Relaxed structures from a DFT study of interstitial P in Y3Al5O12 (Ia-3d)

They can include metastable forms and reference structures, such as a clean host or a free molecule. Learned potentials proposed many of the starting structures, and made any amorphous part.

A periodic cell (Al20O48PY12, charge +4, net moment 1 μB), relaxed in DD-RSH-CAM:
81
Lattice="6.0052 6.0052 -6.0052 6.0052 6.0052 6.0052 6.0052 -6.0052 -6.0052" pbc="T T T"
O 11.386 0.515 -9.91
O 13.288 2.465 -8.68
P 10.963 0.921 -8.379
O 9.466 1.216 -8.348
O 11.366 -0.526 -7.898
Al 12.063 3.081 -7.577
O 8.428 3.383 -7.214
O 11.348 1.667 -6.658
O 7.815 -0.33 -6.618
O 12.559 4.207 -6.364
O 6.542 -4.195 -6.3
Y 14.834 4.506 -6.099
Al 9.035 -1.469 -6.04
Al 9.013 4.536 -6.002
Al 11.981 6.028 -5.975
Y 8.926 1.519 -5.896
O 6.638 1.805 -5.671
O 13.774 6.41 -5.462
O 10.234 -0.319 -5.402
O 5.498 4.346 -5.365
O 7.777 5.7 -5.401
O 8.452 -2.594 -4.808
O 14.345 2.606 -4.817
O 9.612 3.39 -4.788
Y 6.099 -2.823 -4.53
Al 6.254 2.953 -4.494
Y 12.001 3.057 -4.457
O 6.366 -0.548 -4.229
O 12.353 0.653 -4.205
O 11.694 5.414 -4.2
O 15.162 4.732 -3.728
Al 4.839 4.75 -3.703
O 8.592 1.275 -3.593
O 9.433 7.236 -3.597
O 4.884 2.886 -3.375
O 7.272 3.718 -3.297
O 13.244 8.43 -3.345
Y 4.485 -0.062 -2.99
Al 7.493 0.034 -3.011
Y 10.478 0.027 -2.985
Al 9.067 3.041 -2.958
Al 14.863 2.996 -2.991
Al 10.582 6.036 -2.998
Y 13.539 6.029 -3.019
Y 7.703 6.059 -3
O 4.802 -2.335 -2.662
O 10.786 2.394 -2.622
O 13.151 3.573 -2.618
O 8.625 -1.167 -2.42
O 2.683 1.232 -2.446
O 9.441 4.837 -2.391
O 6.323 0.636 -1.829
O 11.687 6.653 -1.794
Al 11.963 3.003 -1.472
Y 12.003 8.997 -1.527
Y 6.121 2.867 -1.426
O 8.462 2.645 -1.189
O 3.572 3.382 -1.243
O 9.623 8.68 -1.198
O 4.211 -0.336 -0.581
O 7.747 6.354 -0.617
O 10.252 0.323 -0.534
O 11.412 4.253 -0.371
Al 9.052 1.503 0.042
Y 3.044 1.553 0
Y 9.053 4.514 -0.005
Al 12.007 6.02 -0.039
Al 8.994 7.515 -0.012
Al 6.043 5.952 0.165
O 6.57 4.208 0.337
O 5.41 1.796 0.397
O 10.225 6.413 0.6
O 9.608 2.662 1.253
Al 6.01 3.009 1.519
O 8.61 4.839 2.379
O 4.819 3.628 2.651
Al 3.051 3.049 2.977
Al 8.955 3.14 2.971
Al 7.51 6.06 2.982
O 6.384 5.419 4.184
Al 6.07 6.044 5.845

A periodic cell (Al20O48PY12, charge +3), relaxed in DD-RSH-CAM:
81
Lattice="6.0052 6.0052 -6.0052 6.0052 6.0052 6.0052 6.0052 -6.0052 -6.0052" pbc="T T T"
O 11.693 0.618 -10.358
Al 10.509 -0.115 -9.351
Al 9.072 3.037 -8.971
O 13.232 2.344 -8.595
O 9.652 0.981 -8.227
Al 12.042 3.111 -7.54
O 8.464 3.336 -7.19
Al 10.918 0.392 -6.903
O 7.685 -0.347 -6.644
O 6.656 -4.242 -6.422
O 11.271 2.035 -6.396
O 12.653 4.273 -6.387
Al 8.843 -1.513 -6.037
Al 9.08 4.508 -6.017
Y 14.963 4.481 -6.038
Y 8.696 1.601 -5.754
O 6.52 1.811 -5.612
O 9.954 -0.25 -5.533
O 7.837 5.627 -5.464
O 13.803 6.384 -5.41
O 8.397 -2.666 -4.793
O 14.403 2.586 -4.788
O 9.584 3.425 -4.723
Y 6.08 -3.057 -4.504
Al 5.967 3.038 -4.488
Y 11.944 3.18 -4.521
O 6.433 -0.599 -4.219
O 11.665 5.44 -4.199
O 15.293 4.761 -3.742
O 9.375 7.194 -3.626
O 8.647 1.216 -3.518
O 7.24 3.559 -3.384
O 4.787 2.431 -3.349
O 13.305 8.351 -3.29
Y 7.546 5.904 -3.223
Y 4.568 -0.007 -3.01
Al 7.522 -0.026 -2.978
Al 14.989 2.988 -3.017
Al 10.515 6.018 -2.988
Al 9.012 8.962 -3.005
Y 10.482 -0.016 -2.926
Al 9.034 3.009 -2.95
Y 13.518 5.985 -2.948
O 4.838 -2.383 -2.692
O 10.842 2.366 -2.672
O 13.217 3.596 -2.669
O 8.669 -1.243 -2.425
O 2.687 1.195 -2.375
O 9.386 4.805 -2.366
O 5.615 5.298 -2.105
O 6.394 0.622 -1.798
O 11.619 6.613 -1.779
Y 6.018 2.954 -1.547
Al 12.055 2.954 -1.53
Y 11.979 8.998 -1.479
O 8.447 2.655 -1.181
O 3.559 3.417 -1.226
O 9.619 8.595 -1.201
O 4.271 -0.354 -0.586
O 10.21 0.345 -0.64
O 11.466 4.151 -0.365
O 7.957 6.222 -0.277
Al 6.047 0.039 -0.004
Y 3.046 1.517 -0.026
Al 9.01 1.47 -0.002
Y 9.293 4.383 -0.004
Al 12.006 5.984 -0.002
Al 9.159 7.518 0.095
O 5.476 1.842 0.348
P 6.613 5.776 0.395
O 11.413 10.24 0.379
O 6.797 4.207 0.528
O 10.307 6.332 0.637
O 9.63 2.546 1.262
Al 6.068 2.899 1.588
O 6.542 6.383 1.832
O 8.709 4.763 2.457
O 4.832 3.579 2.623
Al 7.632 5.912 3.181
O 6.366 5.372 4.224
Al 6.027 6.007 5.943

A periodic cell (Al20O48PY12, charge +2, net moment 1 μB), relaxed in DD-RSH-CAM:
81
Lattice="6.0052 6.0052 -6.0052 6.0052 6.0052 6.0052 6.0052 -6.0052 -6.0052" pbc="T T T"
O 11.775 0.183 -10.153
Al 10.505 -0.075 -8.931
O 13.187 2.458 -8.638
O 9.39 1.182 -8.452
Al 11.974 3.026 -7.491
O 8.38 3.274 -7.216
O 7.797 -0.37 -6.602
O 11.363 1.817 -6.363
O 12.586 4.215 -6.373
O 6.572 -4.226 -6.35
Al 9.031 4.432 -6.07
Y 14.99 4.503 -6.051
Al 8.996 -1.529 -6.033
Y 9.087 1.464 -6.032
Al 11.963 -0.01 -5.938
O 6.309 1.617 -5.724
O 7.702 5.444 -5.516
O 10.187 -0.398 -5.381
O 13.806 6.354 -5.413
O 8.398 -2.663 -4.825
O 14.404 2.659 -4.784
O 9.546 3.381 -4.775
Y 6.028 -2.93 -4.497
Y 11.994 3.026 -4.508
Al 6.504 4.513 -4.545
P 6.135 2.235 -4.313
O 6.346 -0.639 -4.213
O 12.331 0.633 -4.239
O 11.65 5.409 -4.247
O 8.618 1.256 -3.62
O 15.406 4.723 -3.561
O 9.36 7.215 -3.629
O 4.765 2.209 -3.541
O 13.203 8.384 -3.382
Y 10.453 0.023 -3.068
O 7.332 4.084 -3.056
Al 9.006 -2.965 -3.031
Al 7.476 0.036 -3.011
Al 14.907 2.992 -3.001
Al 10.536 6.019 -3.042
Y 13.522 6.002 -3.033
Al 14.982 8.956 -3.02
Y 4.466 -0.127 -2.942
Al 9.05 3.111 -2.939
O 4.763 -2.428 -2.637
O 10.779 2.428 -2.649
O 13.192 3.586 -2.627
Y 7.618 6.227 -2.604
O 8.627 -1.196 -2.441
O 2.628 1.197 -2.441
O 9.488 4.865 -2.282
O 6.338 0.573 -1.774
O 11.679 6.574 -1.841
O 5.578 5.447 -1.652
Y 11.948 8.986 -1.551
Al 11.985 2.98 -1.515
Y 6.031 3.052 -1.45
O 8.378 2.656 -1.205
O 3.602 3.314 -1.237
O 9.56 8.594 -1.219
O 10.16 0.444 -0.675
O 4.175 -0.384 -0.601
O 7.768 6.397 -0.451
O 11.413 4.151 -0.361
Al 11.896 0.107 -0.299
Al 11.947 5.855 -0.098
Al 6.009 -0.002 -0.005
Y 3.003 1.474 -0.002
Al 8.964 1.517 -0.006
Y 8.977 4.482 0.054
Al 9.036 7.504 0.074
O 11.351 10.367 0.132
O 5.395 1.786 0.353
O 6.583 4.196 0.396
O 10.183 6.277 0.583
O 9.62 2.601 1.216
Al 5.984 2.974 1.504
O 8.606 4.756 2.418
O 4.774 3.572 2.635
Al 7.492 6.023 2.92
O 6.332 5.468 4.085

A periodic cell (Al20O48PY12, charge +1), relaxed in DD-RSH-CAM:
81
Lattice="6.0052 6.0052 -6.0052 6.0052 6.0052 6.0052 6.0052 -6.0052 -6.0052" pbc="T T T"
O 11.76 0.16 -10.171
Al 10.501 -0.074 -8.944
O 13.181 2.461 -8.638
O 9.39 1.187 -8.459
Al 11.97 3.03 -7.487
O 8.388 3.275 -7.213
O 7.808 -0.382 -6.615
O 11.362 1.813 -6.361
O 12.583 4.204 -6.354
O 6.577 -4.232 -6.332
Al 9.024 4.438 -6.065
Y 14.986 4.517 -6.068
Al 9.003 -1.534 -6.032
Al 11.961 -0.015 -5.95
Y 9.079 1.465 -6.014
Al 12.008 5.994 -5.997
O 6.335 1.596 -5.735
O 7.677 5.409 -5.489
O 10.191 -0.402 -5.387
O 13.81 6.358 -5.396
O 8.401 -2.665 -4.824
O 14.398 2.66 -4.799
O 9.567 3.399 -4.777
Al 6.464 4.398 -4.562
Y 6.021 -2.917 -4.485
Y 12.006 3.009 -4.505
O 6.355 -0.693 -4.239
O 12.341 0.621 -4.246
P 6.176 2.167 -4.243
O 11.654 5.404 -4.24
O 8.712 1.271 -3.643
O 15.388 4.74 -3.568
O 9.358 7.217 -3.636
O 4.708 2.263 -3.46
O 13.205 8.399 -3.376
Y 10.454 0.004 -3.059
Al 7.435 0.154 -3.066
Al 8.991 -2.94 -3.033
Y 4.481 -0.07 -2.961
Al 14.952 2.986 -3.019
O 7.339 4.078 -3.043
Al 10.536 6.027 -3.046
Y 13.521 5.998 -3.027
Al 14.989 8.971 -3.014
Al 9.067 3.112 -2.944
O 4.76 -2.417 -2.627
O 10.803 2.439 -2.643
O 13.209 3.578 -2.628
Y 7.6 6.217 -2.649
O 8.59 -1.152 -2.469
O 2.611 1.195 -2.426
O 9.492 4.87 -2.289
O 11.675 6.576 -1.843
O 6.332 0.534 -1.727
O 5.573 5.455 -1.665
Y 6.031 3.005 -1.479
Al 12.007 2.977 -1.508
Y 11.947 8.971 -1.527
O 8.392 2.647 -1.209
O 3.603 3.311 -1.225
O 9.544 8.609 -1.233
O 10.164 0.459 -0.676
O 4.163 -0.374 -0.59
O 7.769 6.396 -0.477
O 11.413 4.155 -0.371
Al 11.894 0.091 -0.256
Al 11.959 5.859 -0.089
Y 2.995 1.475 -0.003
Al 8.966 1.517 -0.002
Y 8.974 4.484 0.041
Al 9.028 7.513 0.054
O 11.308 10.373 0.096
O 5.394 1.785 0.366
O 6.585 4.195 0.385
O 10.176 6.293 0.585
O 9.619 2.611 1.216
Al 5.983 2.984 1.507
O 8.617 4.767 2.413
O 4.772 3.578 2.641
Al 7.492 6.018 2.93
O 6.339 5.479 4.103

A periodic cell (Al20O48PY12, net moment 1 μB), relaxed in DD-RSH-CAM:
81
Lattice="6.0052 6.0052 -6.0052 6.0052 6.0052 6.0052 6.0052 -6.0052 -6.0052" pbc="T T T"
O 11.586 0.575 -10.234
Al 10.496 -0.017 -9.007
O 13.231 2.281 -8.716
O 9.337 1.154 -8.399
Al 12.024 2.773 -7.53
O 8.298 3.24 -7.212
O 7.796 -0.388 -6.536
P 11.178 4.715 -6.515
O 6.583 -4.216 -6.383
O 13.036 3.72 -6.41
O 11.371 1.644 -6.339
Al 9.005 -1.529 -5.961
Al 6.004 -0.008 -5.957
Y 9.029 1.461 -5.956
Al 8.691 4.388 -5.972
Y 15.067 4.447 -5.979
Al 17.977 5.987 -5.994
O 6.585 1.758 -5.573
O 10.226 -0.434 -5.37
O 13.961 6.405 -5.382
O 7.684 5.647 -5.329
O 8.396 -2.665 -4.781
O 9.374 3.346 -4.753
O 14.499 2.565 -4.712
Y 5.989 -3.023 -4.506
Y 12.117 2.874 -4.531
Al 5.997 2.984 -4.475
O 6.35 -0.6 -4.154
O 12.393 0.552 -4.184
O 11.763 5.591 -4.108
O 8.673 1.177 -3.572
O 15.381 4.759 -3.568
O 9.396 7.21 -3.611
O 13.21 8.417 -3.389
O 4.782 2.407 -3.343
O 7.175 3.601 -3.326
Y 4.492 0.105 -3.082
Al 7.506 0.018 -2.961
Y 10.51 -0.035 -2.985
Al 2.999 2.993 -2.979
Al 8.995 2.993 -2.989
Y 7.509 5.991 -3.01
Al 10.53 6.041 -2.953
Al 15.006 8.948 -3.018
Al 8.991 8.984 -2.987
Y 13.534 5.931 -2.861
O 4.792 -2.669 -2.708
O 10.811 2.419 -2.669
O 13.219 3.594 -2.627
O 8.629 -1.226 -2.412
O 2.605 1.24 -2.402
O 9.387 4.816 -2.402
O 6.44 0.814 -1.796
O 5.637 5.404 -1.796
O 11.648 6.607 -1.707
Al 11.992 3.008 -1.512
Y 5.967 3.081 -1.51
Y 11.99 8.934 -1.484
O 8.472 2.654 -1.211
O 3.569 3.356 -1.185
O 9.618 8.6 -1.209
O 3.735 -0.455 -0.822
O 10.256 0.341 -0.641
O 7.793 6.362 -0.577
O 11.425 4.214 -0.36
Y 2.879 1.507 -0.009
Al 9.118 1.521 -0.041
Y 9.019 4.504 0.001
Al 6.006 5.959 0.022
Al 8.995 7.496 0.008
Al 6.287 0.434 0.187
O 5.389 1.917 0.392
O 6.631 4.233 0.377
O 11.421 10.176 0.367
O 10.213 6.362 0.617
O 9.605 2.65 1.181
Al 6.005 3.094 1.546
O 8.684 4.79 2.44
O 4.789 3.611 2.682
Al 7.527 5.978 3.04
O 6.402 5.385 4.245

A periodic cell (Al20O48PY12, charge -2, net moment 1 μB), relaxed in DD-RSH-CAM:
81
Lattice="6.0052 6.0052 -6.0052 6.0052 6.0052 6.0052 6.0052 -6.0052 -6.0052" pbc="T T T"
P 11.253 0.913 -10.372
Al 9.028 3.022 -8.979
Al 10.401 -0.244 -8.739
O 13.277 2.48 -8.577
O 9.265 1.138 -8.21
Al 12.011 3.025 -7.499
O 8.457 3.398 -7.226
O 6.732 -4.135 -6.491
O 7.757 -0.359 -6.505
O 12.586 4.266 -6.368
O 11.426 1.862 -6.321
Al 9.026 -1.453 -5.976
Al 5.992 0.105 -5.978
Y 8.969 1.544 -5.959
Al 9.056 4.528 -6.032
Y 15.052 4.555 -6.017
Al 12.031 0.072 -5.892
O 6.57 1.899 -5.616
O 7.803 5.624 -5.516
O 13.825 6.387 -5.409
O 10.194 -0.321 -5.328
O 8.464 -2.602 -4.775
O 14.411 2.668 -4.811
O 9.641 3.418 -4.805
Y 6.23 -2.722 -4.491
Y 11.988 3.081 -4.504
Al 5.964 3.281 -4.457
O 6.387 -0.455 -4.181
O 12.389 0.677 -4.195
O 11.617 5.484 -4.218
O 8.726 1.196 -3.586
O 5.673 4.856 -3.648
O 9.334 7.223 -3.617
O 15.169 4.755 -3.5
O 4.769 2.422 -3.369
O 7.358 3.361 -3.317
O 13.216 8.417 -3.338
Y 10.507 -0.031 -3.036
Y 4.524 0.099 -2.996
Al 7.544 0.08 -2.96
Al 9.053 2.986 -2.952
Al 14.968 3.016 -3.001
Al 10.466 6.033 -3.001
Y 13.486 6.049 -3.005
Al 9.019 9.002 -2.965
Y 7.4 5.982 -2.923
O 13.163 3.627 -2.653
O 4.828 -2.361 -2.647
O 10.806 2.479 -2.643
O 8.617 -1.215 -2.437
O 2.648 1.262 -2.419
O 9.359 4.831 -2.388
O 6.394 0.643 -1.771
O 11.616 6.617 -1.783
Y 6.03 3.089 -1.529
Al 11.995 3.062 -1.5
O 5.595 5.47 -1.47
Y 12.003 8.955 -1.509
O 8.472 2.668 -1.157
O 3.584 3.423 -1.191
O 9.598 8.634 -1.217
O 10.13 0.397 -0.872
O 4.23 -0.303 -0.605
O 7.804 6.401 -0.539
O 11.413 4.266 -0.342
Al 6.026 0.052 -0.007
Y 2.981 1.527 0.006
Al 9.074 1.512 0.037
Y 8.999 4.524 0.033
Al 9.012 7.538 0.011
O 11.35 10.224 0.086
O 5.439 1.839 0.347
O 6.644 4.249 0.459
O 10.224 6.41 0.603
O 9.414 2.747 1.251
Al 6.032 3.01 1.512
O 8.691 4.872 2.439
O 4.794 3.572 2.638
Al 7.545 6.068 2.962
O 6.416 5.422 4.101
Al 6.076 5.983 5.771

A periodic cell (Al20O48PY12, charge -3), relaxed in DD-RSH-CAM:
81
Lattice="6.0052 6.0052 -6.0052 6.0052 6.0052 6.0052 6.0052 -6.0052 -6.0052" pbc="T T T"
O 11.765 0.376 -10.211
Al 10.508 0.097 -9.023
Al 8.992 3.088 -8.825
O 13.24 2.401 -8.625
O 9.379 1.179 -8.172
Al 12.041 3.007 -7.466
O 8.444 3.403 -7.113
O 7.83 -0.365 -6.511
O 6.655 -4.199 -6.359
O 11.442 1.815 -6.321
O 12.604 4.182 -6.3
Al 6.018 -5.99 -6.01
Al 9.069 -1.5 -6.006
Al 6.03 0.044 -6
Al 12.026 0.028 -6.001
Al 9.094 4.535 -5.954
Y 9.02 1.5 -5.944
Y 14.998 4.574 -5.93
O 6.602 1.814 -5.642
O 10.261 -0.364 -5.416
O 7.872 5.669 -5.444
O 13.755 6.349 -5.027
O 8.528 -2.758 -4.913
O 14.394 2.65 -4.789
O 9.636 3.383 -4.755
Y 6.257 -2.772 -4.48
Y 12.009 3.045 -4.455
Al 6.008 3.051 -4.534
O 6.389 -0.529 -4.214
O 12.364 0.62 -4.19
O 11.63 5.35 -4.12
O 8.657 1.259 -3.616
O 9.408 7.21 -3.571
O 4.726 2.559 -3.486
O 15.386 4.841 -3.548
O 7.215 3.656 -3.431
O 13.233 8.455 -3.226
Y 4.474 0.006 -3.115
Y 10.478 -0.038 -2.995
Al 8.988 3.018 -3.017
Al 15.025 3.054 -3.018
Y 7.511 6.022 -3.01
Al 10.528 6.005 -2.966
O 8.691 -1.303 -2.914
Al 7.505 0.078 -2.89
Y 13.525 6.027 -2.928
O 10.792 2.441 -2.595
O 13.244 3.573 -2.605
O 4.861 -2.271 -2.507
O 2.657 1.249 -2.411
O 9.368 4.814 -2.395
O 6.032 0.887 -2.05
O 5.652 5.485 -1.778
O 11.635 6.66 -1.762
Y 5.964 3.047 -1.562
Al 12.011 3.001 -1.461
Y 11.984 9.036 -1.493
O 8.293 2.708 -1.328
O 7.922 0.068 -1.198
O 3.643 3.394 -1.237
O 9.586 8.704 -1.21
O 10.291 0.251 -0.69
O 7.798 6.417 -0.585
O 4.301 -0.354 -0.517
O 11.533 4.329 -0.443
Al 8.786 1.289 -0.324
Y 3.066 1.471 -0.081
Y 9.012 4.486 -0.08
Al 6.169 0.023 -0.033
Al 9.001 7.55 -0.006
O 11.45 10.22 0.316
O 5.549 1.801 0.361
O 6.63 4.245 0.366
O 10.206 6.399 0.567
P 9.848 2.416 1.23
Al 6.137 2.993 1.509
O 8.587 4.839 2.506
O 4.877 3.544 2.61
Al 3.084 2.982 2.934
Al 7.49 6.063 3.03
O 6.396 5.422 4.213

A periodic cell (Al20O48PY12, charge -1), relaxed in HSE06:
81
Lattice="6.0052 6.0052 -6.0052 6.0052 6.0052 6.0052 6.0052 -6.0052 -6.0052" pbc="T T T"
O 11.594 0.56 -10.248
Al 10.493 -0.003 -9.002
Al 14.989 2.985 -8.977
O 10.758 3.13 -8.787
O 13.238 2.285 -8.721
O 9.291 1.111 -8.35
Al 11.997 2.807 -7.552
O 8.339 3.264 -7.195
P 11.36 4.801 -6.747
O 7.788 -0.404 -6.513
O 6.588 -4.234 -6.39
O 13.112 3.653 -6.404
O 11.336 1.67 -6.337
Y 9.031 1.464 -5.953
Al 8.875 4.429 -5.995
Y 15.076 4.441 -5.959
Al 9.015 -1.535 -5.947
Al 5.987 -0.02 -5.93
O 6.607 1.753 -5.551
Al 12.188 6.356 -5.511
O 10.24 -0.442 -5.362
O 7.75 5.627 -5.341
O 13.918 6.381 -5.342
O 8.403 -2.675 -4.772
O 14.492 2.566 -4.7
O 9.503 3.367 -4.737
Y 11.987 3.018 -4.595
Y 5.98 -3.039 -4.517
Al 6.011 2.991 -4.463
O 6.347 -0.678 -4.193
O 12.385 0.567 -4.194
O 11.721 5.519 -3.995
O 8.69 1.168 -3.63
O 15.372 4.775 -3.582
O 9.408 7.207 -3.593
O 4.748 2.472 -3.364
O 13.188 8.381 -3.377
O 7.209 3.636 -3.348
Al 7.49 0.006 -3.005
Y 10.516 -0.018 -2.988
Y 4.529 0.139 -3.046
Al 8.99 2.983 -2.988
Al 14.995 2.998 -2.994
Y 7.502 5.99 -3.011
Al 14.985 8.921 -3.03
Al 10.497 6.05 -2.857
Y 13.545 5.885 -2.777
O 10.787 2.392 -2.655
O 13.2 3.61 -2.63
O 8.628 -1.215 -2.408
O 2.576 1.267 -2.396
O 9.371 4.805 -2.354
O 6.428 0.989 -2.053
O 5.636 5.412 -1.792
O 11.652 6.629 -1.664
Al 11.983 2.986 -1.524
Y 5.983 3.051 -1.517
Y 12.011 8.957 -1.462
O 8.431 2.647 -1.225
O 3.574 3.368 -1.189
O 9.648 8.597 -1.205
O 3.79 -0.344 -0.885
O 10.242 0.337 -0.641
O 7.786 6.367 -0.594
O 11.396 4.199 -0.381
Al 9.057 1.496 -0.061
Y 2.883 1.511 -0.036
Y 9.007 4.497 0.021
Al 6.01 5.983 0.025
Al 8.976 7.508 0.019
Al 11.998 11.976 0.003
O 5.359 1.894 0.428
O 6.64 4.228 0.38
O 11.433 10.186 0.37
O 10.204 6.361 0.619
O 9.553 2.624 1.155
Al 5.998 3.104 1.555
O 8.677 4.769 2.432
O 4.788 3.631 2.695
Al 7.532 5.989 3.021
O 6.408 5.374 4.238

A periodic cell (Al20O48PY12, charge -1), relaxed in DD-RSH-CAM:
81
Lattice="6.0052 6.0052 -6.0052 6.0052 6.0052 6.0052 6.0052 -6.0052 -6.0052" pbc="T T T"
O 11.594 0.546 -10.244
Al 10.49 -0.007 -9.003
Al 14.988 2.983 -8.982
O 10.761 3.106 -8.781
O 13.237 2.294 -8.721
O 9.287 1.105 -8.363
Al 12.003 2.811 -7.548
O 8.336 3.26 -7.19
P 11.331 4.814 -6.736
O 7.793 -0.404 -6.502
O 6.577 -4.232 -6.387
O 13.107 3.642 -6.397
O 11.35 1.667 -6.337
Y 9.04 1.466 -5.955
Al 8.853 4.425 -5.993
Y 15.061 4.439 -5.964
Al 9.017 -1.539 -5.948
Al 5.986 -0.019 -5.929
O 6.589 1.756 -5.55
Al 12.193 6.356 -5.473
O 10.237 -0.443 -5.376
O 7.74 5.629 -5.35
O 13.912 6.39 -5.359
O 8.418 -2.684 -4.78
O 14.516 2.569 -4.704
O 9.476 3.365 -4.742
Y 11.996 3.006 -4.596
Y 5.977 -3.034 -4.511
Al 6.009 2.996 -4.465
O 6.344 -0.666 -4.202
O 12.384 0.549 -4.192
O 11.735 5.545 -3.97
O 8.701 1.17 -3.634
O 15.367 4.773 -3.57
O 9.406 7.204 -3.571
O 4.753 2.488 -3.363
O 13.192 8.409 -3.372
O 7.207 3.627 -3.348
Y 4.535 0.157 -3.051
Al 7.494 0.018 -3.029
Y 10.516 -0.024 -2.987
Al 8.993 2.984 -2.992
Al 15 2.996 -2.999
Y 7.502 5.993 -3.015
Al 14.991 8.918 -3.029
Y 13.547 5.871 -2.752
Al 10.498 6.053 -2.848
O 10.793 2.405 -2.66
O 13.2 3.595 -2.629
O 8.623 -1.212 -2.435
O 2.583 1.264 -2.412
O 9.373 4.81 -2.359
O 6.427 0.996 -2.094
O 5.636 5.418 -1.797
O 11.649 6.621 -1.654
Y 5.997 3.04 -1.519
Al 11.982 2.985 -1.522
Y 12.011 8.952 -1.464
O 8.453 2.645 -1.227
O 3.562 3.361 -1.188
O 9.633 8.601 -1.203
O 3.778 -0.362 -0.88
O 10.237 0.336 -0.63
O 7.787 6.367 -0.58
O 11.408 4.197 -0.38
Al 9.06 1.498 -0.058
Y 2.869 1.507 -0.048
Y 9.005 4.498 0.022
Al 6.008 5.979 0.021
Al 8.978 7.507 0.018
Al 11.99 11.975 0.006
O 5.388 1.891 0.438
O 6.63 4.228 0.376
O 11.44 10.184 0.365
O 10.203 6.359 0.612
O 9.542 2.625 1.155
Al 6.004 3.111 1.556
O 8.687 4.775 2.444
O 4.792 3.622 2.694
Al 7.535 5.986 3.021
O 6.408 5.392 4.238
